Relaxed structures: PbVO3

In PbVO3, every V atom was replaced by Ti, Zr, Mo or Sn. Each began in the structure of PbVO3, and the atoms and the lattice relaxed within its symmetry.

PbVO3 (P4mm), spin-polarized, relaxed in rev-vdW-DF2 (VASP):
{"group": "P4mm", "cell": {"a": 3.8, "c": 4.672}, "sites": [["O", "1a", 0, 0, 0.2124], ["O", "2c", 0, 0.5, 0.6895], ["Pb", "1b", 0.5, 0.5, 0.0109], ["V", "1a", 0, 0, 0.5694]]}

PbMoO3 (Pm-3m), unstable to distortion according to a learned potential, relaxed in rev-vdW-DF2 (VASP):
{"group": "Pm-3m", "cell": {"a": 4.002}, "sites": [["Mo", "1b", 0.5, 0.5, 0.5], ["O", "3c", 0, 0.5, 0.5], ["Pb", "1a", 0, 0, 0]]}

PbZrO3 (P4mm), held on the lattice of PbVO3, relaxed in rev-vdW-DF2 (VASP):
{"group": "P4mm", "cell": {"a": 3.8, "c": 4.67}, "sites": [["O", "1a", 0, 0, 0.1493], ["O", "2c", 0, 0.5, 0.7057], ["Pb", "1b", 0.5, 0.5, 0.0442], ["Zr", "1a", 0, 0, 0.5667]]}
